Tetragonal Zr2Pt2GaSb from first principles

The starting structure is a calculated one from the Open Quantum Materials Database.

Structure relaxed by r2SCAN in the program VASP. Also run on that structure: the hybrid HSE06 (VASP). Relaxed separately: PBEsol (GPAW) and the machine-learned potential PET-OMAD-S.

Computing times, on virtual CPUs of a shared Intel Xeon server
Method | k-points | One run
r2SCAN (VASP) | 5×5×5 | not given
r2SCAN (GPAW) | 5×5×5 | 31 min on 8 CPUs
PBEsol (GPAW) | 5×5×5 | 5.9 min on 4 CPUs
revTPSS (VASP) | 5×5×5 | not given
TASK (VASP) | 5×5×5 | not given
HSEsol (VASP) | 3×3×3 | not given
HSE06 (VASP) | 3×3×3 | not given
PET-OMAD-S | n/a | under 1 s on 1 CPU
One run is the wall time to compute the 12-atom cell from scratch, at fixed geometry with those k-points, plus any analysis of its bands, orbitals and charges, which differs between methods. Semilocal runs correct the energies, forces and stresses of HSEsol (VASP) and HSE06 (VASP) for a coarse k-mesh, and a single run's time leaves them out.

Spin-orbit coupling is left out of the properties listed below, though the crystal holds Pt and Sb. The HSE06 k-mesh is coarse, which can put its gap about 0.1 eV off.

{"space_group": "I-42d (No. 122)", "abc_angstrom": [6.293, 6.293, 12.565], "angles": [90, 90, 90], "sites": [["Ga", "4a", 0, 0, 0], ["Zr", "8c", 0, 0, 0.2445], ["Sb", "4b", 0, 0, 0.5], ["Pt", "8d", 0.25, 0.2555, 0.375]]}

Property | Method and value
Band gap (eV) | r2SCAN gives 1.21, HSE06 gives 1.41, PBEsol gives 1.07
Formation energy (eV/atom) | r2SCAN gives −1.154, PBEsol gives −1.019, PET-OMAD-S gives −1.012
Volume per atom (Å³) | r2SCAN gives 20.73, PBEsol gives 20.28, PET-OMAD-S gives 20.30
Bulk modulus (GPa) | PET-OMAD-S gives 143
Harmonic-mean electron mass (m_e) | HSE06 gives 0.806
Harmonic-mean hole mass (m_e) | r2SCAN gives 0.52, HSE06 gives 0.51, PBEsol gives 0.63

In r2SCAN the gap is direct; the valence edge is mainly Zr d and Pt p; the conduction edge is mainly Pt d and Zr d.

At 0 K, PET-OMAD-S finds no imaginary vibration at the zone centre.